Relaxed structures: WIr

Biaxial strain was applied to WIr in the (010) plane. Positive strain is tensile. The atoms and the rest of the lattice relaxed, so that the only stress is the imposed one.

WIr (Pmma), relaxed in rVV10 (VASP):
{"group": "Pmma", "cell": {"a": 4.524, "b": 2.809, "c": 4.899}, "sites": [["Ir", "2f", 0.25, 0.5, 0.3224], ["W", "2e", 0.25, 0, 0.8277]]}

WIr (Pmma), relaxed in vdW-DF2 (VASP):
{"group": "Pmma", "cell": {"a": 4.584, "b": 2.849, "c": 4.979}, "sites": [["Ir", "2f", 0.25, 0.5, 0.3216], ["W", "2e", 0.25, 0, 0.8281]]}

WIr (Pmma), relaxed in r2SCAN+rVV10 (VASP):
{"group": "Pmma", "cell": {"a": 4.458, "b": 2.766, "c": 4.826}, "sites": [["Ir", "2f", 0.25, 0.5, 0.3227], ["W", "2e", 0.25, 0, 0.8272]]}

WIr (Pmma), relaxed in HSE12+SOC (our DFT code):
{"group": "Pmma", "cell": {"a": 4.428, "b": 2.756, "c": 4.813}, "sites": [["Ir", "2f", 0.25, 0.5, 0.3227], ["W", "2e", 0.25, 0, 0.8272]]}

WIr (Pmma), -0.75% biaxial strain in the (010) plane, relaxed in r2SCAN (our DFT code):
{"group": "Pmma", "cell": {"a": 4.424, "b": 2.778, "c": 4.79}, "sites": [["Ir", "2f", 0.25, 0.5, 0.3225], ["W", "2e", 0.25, 0, 0.827]]}

WIr (Pmma), -0.75% biaxial strain in the (010) plane, relaxed in PBEsol (our DFT code):
{"group": "Pmma", "cell": {"a": 4.408, "b": 2.768, "c": 4.771}, "sites": [["Ir", "2f", 0.25, 0.5, 0.3231], ["W", "2e", 0.25, 0, 0.8269]]}

WIr (Pmma), -0.75% biaxial strain in the (010) plane, relaxed in vdW-DF2 (VASP):
{"group": "Pmma", "cell": {"a": 4.55, "b": 2.862, "c": 4.942}, "sites": [["Ir", "2f", 0.25, 0.5, 0.3216], ["W", "2e", 0.25, 0, 0.8277]]}

WIr (Pmma), -0.75% biaxial strain in the (010) plane, relaxed in r2SCAN+rVV10 (VASP):
{"group": "Pmma", "cell": {"a": 4.425, "b": 2.778, "c": 4.79}, "sites": [["Ir", "2f", 0.25, 0.5, 0.3226], ["W", "2e", 0.25, 0, 0.8269]]}

WIr (Pmma), -0.75% biaxial strain in the (010) plane, relaxed in HSE06 (our DFT code):
{"group": "Pmma", "cell": {"a": 4.409, "b": 2.769, "c": 4.769}, "sites": [["Ir", "2f", 0.25, 0.5, 0.3225], ["W", "2e", 0.25, 0, 0.827]]}

WIr (Pmma), -1.5% biaxial strain in the (010) plane, relaxed in r2SCAN (our DFT code):
{"group": "Pmma", "cell": {"a": 4.39, "b": 2.791, "c": 4.754}, "sites": [["Ir", "2f", 0.25, 0.5, 0.3224], ["W", "2e", 0.25, 0, 0.8267]]}

WIr (Pmma), -1.5% biaxial strain in the (010) plane, relaxed in PBEsol (our DFT code):
{"group": "Pmma", "cell": {"a": 4.375, "b": 2.782, "c": 4.735}, "sites": [["Ir", "2f", 0.25, 0.5, 0.3229], ["W", "2e", 0.25, 0, 0.8266]]}

WIr (Pmma), -1.5% biaxial strain in the (010) plane, relaxed in vdW-DF2 (VASP):
{"group": "Pmma", "cell": {"a": 4.515, "b": 2.875, "c": 4.904}, "sites": [["Ir", "2f", 0.25, 0.5, 0.3215], ["W", "2e", 0.25, 0, 0.8273]]}

WIr (Pmma), -1.5% biaxial strain in the (010) plane, relaxed in r2SCAN+rVV10 (VASP):
{"group": "Pmma", "cell": {"a": 4.392, "b": 2.791, "c": 4.754}, "sites": [["Ir", "2f", 0.25, 0.5, 0.3225], ["W", "2e", 0.25, 0, 0.8267]]}

WIr (Pmma), -1.5% biaxial strain in the (010) plane, relaxed in HSE06 (our DFT code):
{"group": "Pmma", "cell": {"a": 4.376, "b": 2.782, "c": 4.733}, "sites": [["Ir", "2f", 0.25, 0.5, 0.3226], ["W", "2e", 0.25, 0, 0.8267]]}

WIr (Pmma), -2.25% biaxial strain in the (010) plane, relaxed in r2SCAN (our DFT code):
{"group": "Pmma", "cell": {"a": 4.357, "b": 2.805, "c": 4.718}, "sites": [["Ir", "2f", 0.25, 0.5, 0.3223], ["W", "2e", 0.25, 0, 0.8264]]}

WIr (Pmma), -2.25% biaxial strain in the (010) plane, relaxed in PBEsol (our DFT code):
{"group": "Pmma", "cell": {"a": 4.342, "b": 2.796, "c": 4.699}, "sites": [["Ir", "2f", 0.25, 0.5, 0.3227], ["W", "2e", 0.25, 0, 0.8263]]}

WIr (Pmma), -2.25% biaxial strain in the (010) plane, relaxed in rVV10 (VASP):
{"group": "Pmma", "cell": {"a": 4.422, "b": 2.849, "c": 4.789}, "sites": [["Ir", "2f", 0.25, 0.5, 0.322], ["W", "2e", 0.25, 0, 0.8267]]}

WIr (Pmma), -2.25% biaxial strain in the (010) plane, relaxed in vdW-DF2 (VASP):
{"group": "Pmma", "cell": {"a": 4.481, "b": 2.891, "c": 4.867}, "sites": [["Ir", "2f", 0.25, 0.5, 0.3215], ["W", "2e", 0.25, 0, 0.827]]}

WIr (Pmma), -2.25% biaxial strain in the (010) plane, relaxed in r2SCAN+rVV10 (VASP):
{"group": "Pmma", "cell": {"a": 4.358, "b": 2.806, "c": 4.717}, "sites": [["Ir", "2f", 0.25, 0.5, 0.3223], ["W", "2e", 0.25, 0, 0.8264]]}

WIr (Pmma), -2.25% biaxial strain in the (010) plane, relaxed in HSE06 (our DFT code):
{"group": "Pmma", "cell": {"a": 4.343, "b": 2.797, "c": 4.697}, "sites": [["Ir", "2f", 0.25, 0.5, 0.3225], ["W", "2e", 0.25, 0, 0.8262]]}

WIr (Pmma), -2.25% biaxial strain in the (010) plane, relaxed in HSE12+SOC (our DFT code):
{"group": "Pmma", "cell": {"a": 4.328, "b": 2.796, "c": 4.705}, "sites": [["Ir", "2f", 0.25, 0.5, 0.3224], ["W", "2e", 0.25, 0, 0.826]]}

WIr (Pmma), -2.25% biaxial strain in the (010) plane, other dimensions held, relaxed in r2SCAN (our DFT code):
{"group": "Pmma", "cell": {"a": 4.357, "b": 2.766, "c": 4.718}, "sites": [["Ir", "2f", 0.25, 0.5, 0.3229], ["W", "2e", 0.25, 0, 0.8267]]}

WIr (Pmma), -2.25% biaxial strain in the (010) plane, other dimensions held, relaxed in PBEsol (our DFT code):
{"group": "Pmma", "cell": {"a": 4.342, "b": 2.756, "c": 4.699}, "sites": [["Ir", "2f", 0.25, 0.5, 0.3234], ["W", "2e", 0.25, 0, 0.8267]]}

WIr (Pmma), -2.25% biaxial strain in the (010) plane, other dimensions held, relaxed in vdW-DF2 (VASP):
{"group": "Pmma", "cell": {"a": 4.481, "b": 2.849, "c": 4.867}, "sites": [["Ir", "2f", 0.25, 0.5, 0.3221], ["W", "2e", 0.25, 0, 0.8273]]}

WIr (Pmma), -2.25% biaxial strain in the (010) plane, other dimensions held, relaxed in r2SCAN+rVV10 (VASP):
{"group": "Pmma", "cell": {"a": 4.358, "b": 2.766, "c": 4.717}, "sites": [["Ir", "2f", 0.25, 0.5, 0.3229], ["W", "2e", 0.25, 0, 0.8267]]}

WIr (Pmma), -2.25% biaxial strain in the (010) plane, other dimensions held, relaxed in HSE06 (our DFT code):
{"group": "Pmma", "cell": {"a": 4.343, "b": 2.757, "c": 4.697}, "sites": [["Ir", "2f", 0.25, 0.5, 0.3229], ["W", "2e", 0.25, 0, 0.8267]]}
